Computed properties of Co2Cu7 (P-31m)

Co2Cu7 was derived from Co2Ni7 (P-31m) by replacing Ni by Pt, then replacing Pt by Cu.

How was it computed?
PBEsol: plane-wave DFT (VASP), gave the structure
MACE-MPA-0: machine-learned potential, relaxed for itself

Computing times, on virtual CPUs of a shared Intel Xeon server
Method | k-points | One run
PBEsol (VASP) | 8×8×5 | not given
r2SCAN (GPAW) | 8×8×5 | 5.1 min on 8 CPUs
SCAN+rVV10 (VASP) | 8×8×5 | not given
MACE-MPA-0 | n/a | under 1 s on 1 CPU
PBEsol+DMFT (w2dynamics) | 10×10×6 | not given
One run is the wall time to compute the 9-atom cell from scratch, at fixed geometry with those k-points, plus any analysis of its bands, orbitals and charges, which differs between methods. DMFT's k-points and times are for primitive cells, which can have fewer atoms, and one run covers its bands and all the iterations of its loop.

In a related crystal, the magnetocrystalline anisotropy (positive for an easy axis) still moved with levels on about a quarter more k-points along each axis than its usual fine mesh. The anisotropy is the energy with the spins across an axis, as a mean over such directions, less that with them along it. Here that axis is the crystal's main axis of symmetry. It is the spin-orbit part alone, with no dipolar or shape energy, for a perfectly ordered crystal at 0 K, from the magnetic force theorem on a finer k-mesh than the one listed (in the first method, 17×17×11). In tests on 17 metals, PBEsol gave the measured sign for 16, but came within a factor of two for only 10. Bulk Co2Cu7 was computed with parallel spins. At its relaxed geometry under PBEsol, one antiparallel start ends about 145 meV per magnetic atom higher, and no other order was tried.

Where are the atoms?
The crystal is trigonal (P-31m). Its primitive cell in extended XYZ format, in Å:
9
Lattice="4.3124 0 0 -2.1562 3.7347 0 0 0 6.2056" pbc="T T T"
Co 0 2.49 0
Co 2.156 1.245 0
Cu 0 0 0
Cu 1.439 0 2.06
Cu 2.873 0 4.145
Cu -0.72 1.247 2.06
Cu -1.437 2.488 4.145
Cu 1.437 2.488 2.06
Cu 0.72 1.247 4.145

What is known of its stability?
At 0 K, MACE-MPA-0 finds no imaginary vibration in a supercell of 72 atoms. In PBEsol it is unstable against its elements.

What does the calculation predict?
Method | Formation energy (eV/atom) | Spin moment per atom (μB) | Volume per atom (Å³) | Magnetocrystalline anisotropy (positive for an easy axis), in meV/atom
PBEsol | 0.083 | 0.31 | 11.10 | −0.051
MACE-MPA-0 | 0.091 | n/a | 11.73 | n/a

It has no band gap in PBEsol, and the states at the Fermi level are mainly Co d and Cu d. Dynamical mean-field theory (PBEsol+DMFT in w2dynamics; U = 7.3 eV and J = 0.88 eV on Co d) describes the paramagnet at 600 K. Such results depend on U and J. The paramagnet is a Fermi liquid. It has a mass enhancement of 2.5 and unscreened d moments of up to 0.9 μB.